Nd2Sc2Mn4Ge7 (Fmm2)

The starting structure is that of Sc4Co4Ge7 (I4/mmm), with the Sc on one of its sites replaced by Nd, and Co replaced by Mn.

VASP relaxed the atoms and the lattice in PBE, with PBE PAW potentials (Sc_sv, Mn_pv, Ge_d, Nd_3), a 520 eV cutoff, Gaussian smearing of 0.1 eV and 5×5×5 k-points along the computed cell's own vectors. The spins are collinear and spin–orbit coupling is left out, so no moment has an orbital part. An atom's moment is the part within a sphere round it, so the atoms' moments needn't add up to the cell's. In a test, such moments on V to Ni lay typically 0.2 to 0.4 μB from measured ordered moments. In a test, a search of spin orders like the one below ended with antiparallel spins for three in four known antiferromagnets, and with parallel ones for seven in eight ferromagnets.

Computing times, on virtual CPUs of a shared Intel Xeon server
Method | k-points | Work | Runs | Total CPU time
PBE (VASP) | 5×5×5 | 1 cell of 30 atoms, relaxed | 7 | 29 h
A total includes any relaxation, mostly from another method's geometry, and further runs for band edges, spin states, other properties or references, whose cells and meshes can differ.

The relaxed crystal lies within 0.1 Å of the higher symmetry I4/mmm. In a test of crystals so near a higher symmetry, about one in twenty had stopped over 1 meV per atom short of its minimum. The 4f electrons of Nd are frozen in the core, as in Nd³⁺, so no computed moment includes theirs. By Hund's rules the free ion has 3.27 μB, from spin and orbit together, and a crystal's field can lower that. The PBE formation energy is against the pure elements, each relaxed by the same method, and has no fitted corrections. In a test on known compounds, such values lay typically 0.05 eV per atom from measured enthalpies, and over 0.18 in one case of ten. It doesn't show whether the crystal is stable against other compounds.

The crystal is orthorhombic, Fmm2 (No. 42), with a = 5.465 Å, b = 19.738 Å, c = 19.677 Å. These and the sites are of the conventional cell, and the computed one has 30 atoms.

Element | Site | Position | Spin moment in PBE, without the 4f electrons of Nd (μB)
Sc | 8c | 0, 0.3588, 0.4997 | −0.02
Sc | 4a | 0, 0, 0.1406 | −0.12
Sc | 4a | 0, 0, 0.8604 | −0.12
Mn | 16e | 0.2502, 0.1030, 0.2501 | 2.28
Mn | 8b | 1/4, 1/4, 0.3962 | 2.52
Mn | 8b | 1/4, 1/4, 0.1034 | −2.41
Ge | 8c | 0, 0.2123, 0.4999 | 0.00
Ge | 4a | 0, 0, 0.2881 | −0.07
Ge | 4a | 0, 0, 0.7117 | −0.07
Ge | 8c | 0, 0.1442, 0.1453 | 0.00
Ge | 8c | 0, 0.3559, 0.3544 | −0.12
Ge | 8c | 0, 0.2951, 0.2056 | 0.00
Ge | 8c | 0, 0.2044, 0.2941 | −0.11
Ge | 8d | 0.2343, 0, 0.0004 | 0.00
Nd | 8c | 0, 0.4019, 0.0980 | 0.01
Nd | 8c | 0, 0.0976, 0.4023 | −0.09

Net spin moment of the 30-atom cell, without the 4f electrons of Nd: PBE gives 8.05 μB
Formation energy: PBE gives −0.476 eV/atom
Volume: PBE gives 17.69 Å³ per atom

In PBE the state given has antiparallel spins that don't cancel, and no gap or one of under 0.1 eV. Its spins started with sizes of 4 μB on Mn. The crystal was first relaxed from a start with parallel spins, and two other patterns of signs were then tried at that geometry. The lower lay 17 meV per atom of Mn below the first state, so it was relaxed in its turn and is the one given. The first had parallel spins, with a net moment of 16.82 μB for this cell. An order that wasn't tried may lie lower. The relaxation kept the symmetry of the atoms and their starting spins. Any distortions of under 0.02 Å were then averaged out. The crystal started in the space group I4/mmm and ended in Fmm2. That change may belong to this one state at 0 K, and need not be seen in a sample.